Trigonal B5Al3N4As4 from first principles

This crystal was modelled from Ga5Al3N4P4 (R3m; itself made from GaP by substitution) by replacing P by As, then replacing Ga by B.

VASP relaxed the cell in r2SCAN, with PBE PAW potentials (B, N, Al, As), a 520 eV cutoff, Gaussian smearing of 0.1 eV. A copy was also relaxed with PBEsol (VASP) and the machine-learned potential PET-OMAD-S.

Computing times, on virtual CPUs of a shared Intel Xeon server
Method | k-points | One run
r2SCAN (VASP) | 11×11×11 | 5.2 min on 8 CPUs
PBEsol (VASP) | 11×11×11 | 3.2 min on 6 CPUs
MS-B86bl (VASP) | 11×11×11 | 5.6 min on 6 CPUs
PET-OMAD-S | n/a | under 1 s on 1 CPU
One run is the wall time to compute the 16-atom cell from scratch, at fixed geometry with those k-points, plus any analysis of its bands, orbitals and charges, which differs between methods.

An atom moved by 1.0 Å as the cell relaxed, so its bonds may not be those that it was built with. The cell's proportions changed by 34% as it relaxed. A machine-learned potential finds that this structure, once disturbed, distorts and gains at least 22 meV per atom. The density of states is a broadened average over interpolated bands, and can be 20% or more from the value at the Fermi level itself.

Formation energy (eV/atom): r2SCAN gives −0.225, PBEsol gives −0.236, PET-OMAD-S gives −0.232
Volume per atom (Å³): r2SCAN gives 12.02, PBEsol gives 11.65, PET-OMAD-S gives 11.75
Density of states within 0.4 eV of E_F (states/eV per atom): r2SCAN gives 0.14, PBEsol gives 0.14

It has no band gap in r2SCAN.

At 0 K, PET-OMAD-S finds it unstable, with imaginary vibration at the zone centre (down to 95i cm⁻¹).

data_B5Al3N4As4
_symmetry_space_group_name_H-M 'R3m'
_symmetry_Int_Tables_number 160
_cell_length_a 2.904
_cell_length_b 2.904
_cell_length_c 78.969
_cell_angle_alpha 90
_cell_angle_beta 90
_cell_angle_gamma 120
loop_
_atom_site_label
_atom_site_fract_x
_atom_site_fract_y
_atom_site_fract_z
N1 0 0 0.9769
N2 0 0 0.6175
N3 0 0 0.6953
N4 0 0 0.3361
Al1 0 0 0.275
Al2 0 0 0.8736
Al3 0 0 0.7194
As1 0 0 0.2438
As2 0 0 0.8401
As3 0 0 0.4688
As4 0 0 0.0978
B1 0 0 0.9961
B2 0 0 0.6367
B3 0 0 0.4941
B4 0 0 0.1234
B5 0 0 0.3554